Relaxed structures: Ba2CaScTi2O9

In Ba2CaScTi2O9, every Ca atom was replaced by Sr or Pb. Each began in the structure of Ba2CaScTi2O9, and the atoms and the lattice relaxed within its symmetry.

Ba2CaScTi2O9 (P-3m1), relaxed in mBEEF (VASP):
{"group": "P-3m1", "cell": {"a": 5.684, "c": 6.997}, "sites": [["Ba", "2d", "1/3", "2/3", 0.3269], ["Ca", "1a", 0, 0, 0], ["O", "3e", 0, 0.5, 0], ["O", "6i", 0.1702, 0.3404, 0.6827], ["Sc", "1b", 0, 0, 0.5], ["Ti", "2d", "1/3", "2/3", 0.8337]]}

Ba2CaScTi2O9 (P-3m1), relaxed in HSEsol (our DFT code):
{"group": "P-3m1", "cell": {"a": 5.606, "c": 6.887}, "sites": [["Ba", "2d", "1/3", "2/3", 0.329], ["Ca", "1a", 0, 0, 0], ["O", "3e", 0, 0.5, 0], ["O", "6i", 0.1698, 0.3396, 0.6819], ["Sc", "1b", 0, 0, 0.5], ["Ti", "2d", "1/3", "2/3", 0.8343]]}

Ba2SrScTi2O9 (P-3m1), relaxed in PBEsol (Quantum ESPRESSO):
{"group": "P-3m1", "cell": {"a": 5.665, "c": 6.961}, "sites": [["Ba", "2d", "1/3", "2/3", 0.3303], ["O", "3e", 0, 0.5, 0], ["O", "6i", 0.1705, 0.3409, 0.6792], ["Sc", "1b", 0, 0, 0.5], ["Sr", "1a", 0, 0, 0], ["Ti", "2d", "1/3", "2/3", 0.8337]]}

Ba2SrScTi2O9 (P-3m1), relaxed in LDA (our DFT code):
{"group": "P-3m1", "cell": {"a": 5.602, "c": 6.885}, "sites": [["Ba", "2d", "1/3", "2/3", 0.3308], ["O", "3e", 0, 0.5, 0], ["O", "6i", 0.1704, 0.3407, 0.6791], ["Sc", "1b", 0, 0, 0.5], ["Sr", "1a", 0, 0, 0], ["Ti", "2d", "1/3", "2/3", 0.8345]]}

Ba2SrScTi2O9 (P-3m1), relaxed in mBEEF (VASP):
{"group": "P-3m1", "cell": {"a": 5.714, "c": 7.023}, "sites": [["Ba", "2d", "1/3", "2/3", 0.3275], ["O", "3e", 0, 0.5, 0], ["O", "6i", 0.1715, 0.343, 0.6799], ["Sc", "1b", 0, 0, 0.5], ["Sr", "1a", 0, 0, 0], ["Ti", "2d", "1/3", "2/3", 0.8317]]}

Ba2SrScTi2O9 (P-3m1), relaxed in HSE06 (our DFT code):
{"group": "P-3m1", "cell": {"a": 5.677, "c": 6.973}, "sites": [["Ba", "2d", "1/3", "2/3", 0.3284], ["O", "3e", 0, 0.5, 0], ["O", "6i", 0.1711, 0.3423, 0.6795], ["Sc", "1b", 0, 0, 0.5], ["Sr", "1a", 0, 0, 0], ["Ti", "2d", "1/3", "2/3", 0.8316]]}

Ba2SrScTi2O9 (P-3m1), relaxed in HSEsol (our DFT code):
{"group": "P-3m1", "cell": {"a": 5.628, "c": 6.914}, "sites": [["Ba", "2d", "1/3", "2/3", 0.3297], ["O", "3e", 0, 0.5, 0], ["O", "6i", 0.1709, 0.3419, 0.6795], ["Sc", "1b", 0, 0, 0.5], ["Sr", "1a", 0, 0, 0], ["Ti", "2d", "1/3", "2/3", 0.8329]]}

Ba2PbScTi2O9 (P-3m1), unstable to distortion according to a learned potential, relaxed in PBEsol (Quantum ESPRESSO):
{"group": "P-3m1", "cell": {"a": 5.68, "c": 6.963}, "sites": [["Ba", "2d", "1/3", "2/3", 0.3281], ["O", "3e", 0, 0.5, 0], ["O", "6i", 0.1717, 0.3433, 0.6766], ["Pb", "1a", 0, 0, 0], ["Sc", "1b", 0, 0, 0.5], ["Ti", "2d", "1/3", "2/3", 0.8326]]}

Ba2PbScTi2O9 (P-3m1), unstable to distortion according to a learned potential, relaxed in LDA (our DFT code):
{"group": "P-3m1", "cell": {"a": 5.616, "c": 6.885}, "sites": [["Ba", "2d", "1/3", "2/3", 0.3289], ["O", "3e", 0, 0.5, 0], ["O", "6i", 0.1715, 0.3431, 0.6765], ["Pb", "1a", 0, 0, 0], ["Sc", "1b", 0, 0, 0.5], ["Ti", "2d", "1/3", "2/3", 0.8335]]}

Ba2PbScTi2O9 (P-3m1), unstable to distortion according to a learned potential, relaxed in mBEEF (VASP):
{"group": "P-3m1", "cell": {"a": 5.729, "c": 7.023}, "sites": [["Ba", "2d", "1/3", "2/3", 0.3253], ["O", "3e", 0, 0.5, 0], ["O", "6i", 0.1726, 0.3453, 0.6776], ["Pb", "1a", 0, 0, 0], ["Sc", "1b", 0, 0, 0.5], ["Ti", "2d", "1/3", "2/3", 0.8306]]}

Ba2PbScTi2O9 (P-3m1), unstable to distortion according to a learned potential, relaxed in HSE06 (our DFT code):
{"group": "P-3m1", "cell": {"a": 5.681, "c": 6.973}, "sites": [["Ba", "2d", "1/3", "2/3", 0.3265], ["O", "3e", 0, 0.5, 0], ["O", "6i", 0.1718, 0.3435, 0.6781], ["Pb", "1a", 0, 0, 0], ["Sc", "1b", 0, 0, 0.5], ["Ti", "2d", "1/3", "2/3", 0.831]]}

Ba2PbScTi2O9 (P-3m1), unstable to distortion according to a learned potential, relaxed in HSEsol (our DFT code):
{"group": "P-3m1", "cell": {"a": 5.623, "c": 6.911}, "sites": [["Ba", "2d", "1/3", "2/3", 0.3278], ["O", "3e", 0, 0.5, 0], ["O", "6i", 0.1711, 0.3422, 0.679], ["Pb", "1a", 0, 0, 0], ["Sc", "1b", 0, 0, 0.5], ["Ti", "2d", "1/3", "2/3", 0.8328]]}
